Crystal record: Mn4Cr3Ru (Pmmm)

This crystal was built from V4Cr3Ru (Pmmm) by replacing V by Mn.

Our DFT code relaxed the cell in PBEsol, with our DFT code's soft PAW datasets, plane waves to 420 eV, Gaussian smearing of 0.1 eV. A copy was also relaxed with the machine-learned potential SevenNet-l3i5.

Computing times, on virtual CPUs of a shared AMD EPYC server
Method | k-points | One run
PBEsol (our DFT code) | 12×8×4 | 98 s on 1 CPU
r2SCAN (our DFT code) | 12×8×4 | 97 s on 1 CPU
OFR2 (VASP) | 12×8×4 | not given
SevenNet-l3i5 | n/a | under 1 s on 1 CPU
PBEsol+DMFT (w2dynamics) | 12×8×4 | not given
One run is the wall time to compute the 8-atom cell from scratch, at fixed geometry with those k-points, plus any analysis of its bands, orbitals and charges, which differs between methods. DMFT's k-points and times are for primitive cells, which can have fewer atoms, and one run covers its bands and all the iterations of its loop.

A machine-learned potential finds that this structure, once disturbed, distorts and gains at least 14 meV per atom. The formation energy's elemental references include antiferromagnetic fcc Mn. Bulk Mn4Cr3Ru was computed with parallel spins. At its relaxed geometry under PBEsol, one antiparallel start ends within 15 meV per magnetic atom, so the true order is left open.

The crystal is orthorhombic (Pmmm). Its primitive cell in POSCAR format:
Mn4Cr3Ru
1.0
2.8253 0 0
0 4.0187 0
0 0 7.9579
Mn Cr Ru
4 3 1
Direct
0 0 0
0 0 0.5
0 0.5 0.2304
0 0.5 0.7696
0.5 0.5 0
0.5 0 0.2551
0.5 0 0.7449
0.5 0.5 0.5

At 0 K, PBEsol finds it unstable against strain, though r2SCAN in our DFT code finds no imaginary vibration at the zone centre. In PBEsol it is unstable against its elements.

Formation energy (eV/atom): SevenNet-l3i5 gives −0.013
Volume per atom (Å³): SevenNet-l3i5 gives 11.99

The hybrid HSE06 in our DFT code has no result, as its electronic state failed the program's own checks. Dynamical mean-field theory (PBEsol+DMFT in w2dynamics; U = 4.5 eV and J = 0.7 eV on Cr d; U = 6 eV and J = 0.76 eV on Mn d; U = 4.7 eV and J = 0.62 eV on Ru d) describes the paramagnet at 600 K. Such results depend on U and J. The paramagnet is a metal whose quasiparticles are damped, so its mass enhancement is rough. It has a mass enhancement of 2.0 and unscreened d moments of up to 1.5 μB.